Relaxed structures: BaMgO2

The crystal structure of BaMgO2 was changed from P4/nmm to P3121 or Pnma. The composition was held, and the atoms and the lattice relaxed within each structure's symmetry.

BaMgO2 (P4/nmm), relaxed in PBEsol (VASP):
{"group": "P4/nmm", "origin": 2, "cell": {"a": 3.919, "c": 7.733}, "sites": [["Ba", "2c", 0.25, 0.25, 0.6768], ["Mg", "2c", 0.25, 0.25, 0.0802], ["O", "2a", 0.25, 0.75, 0], ["O", "2c", 0.25, 0.25, 0.3426]]}

BaMgO2 (P3121), relaxed in PBEsol (VASP):
{"group": "P3_121", "cell": {"a": 5.868, "c": 6.715}, "sites": [["Ba", "3a", 0, 0.3453, "2/3"], ["Mg", "3b", 0, 0.4219, "1/6"], ["O", "6c", 0.1246, 0.6982, 0.9573]]}
